Relaxed structures: AgCuSe

A uniaxial stress strained AgCuSe along [110]. Positive strain is tensile. Indices refer to the conventional cell of the ordered crystal (P4/nmm). The atoms and the rest of the lattice relaxed, so that the only stress is the imposed one.

AgCuSe (P4/nmm), +0.5% uniaxial strain along [110], relaxed in PBEsol (VASP):
{"group": "Cmme", "cell": {"a": 5.732, "b": 5.781, "c": 6.107}, "sites": [["Ag", "4g", 0, 0.25, 0.3024], ["Cu", "4a", 0.25, 0, 0], ["Se", "4g", 0, 0.25, 0.7431]]}

AgCuSe (P4/nmm), +1% uniaxial strain along [110], relaxed in PBEsol (VASP):
{"group": "Cmme", "cell": {"a": 5.713, "b": 5.81, "c": 6.101}, "sites": [["Ag", "4g", 0, 0.25, 0.3023], ["Cu", "4a", 0.25, 0, 0], ["Se", "4g", 0, 0.25, 0.7432]]}

AgCuSe (P4/nmm), +1.5% uniaxial strain along [110], relaxed in PBEsol (VASP):
{"group": "Cmme", "cell": {"a": 5.694, "b": 5.839, "c": 6.095}, "sites": [["Ag", "4g", 0, 0.25, 0.3022], ["Cu", "4a", 0.25, 0, 0], ["Se", "4g", 0, 0.25, 0.7434]]}

AgCuSe (P4/nmm), +1.5% uniaxial strain along [110], other dimensions held, relaxed in PBEsol (VASP):
{"group": "Cmme", "cell": {"a": 5.752, "b": 5.839, "c": 6.112}, "sites": [["Ag", "4g", 0, 0.25, 0.3017], ["Cu", "4a", 0.25, 0, 0], ["Se", "4g", 0, 0.25, 0.7442]]}
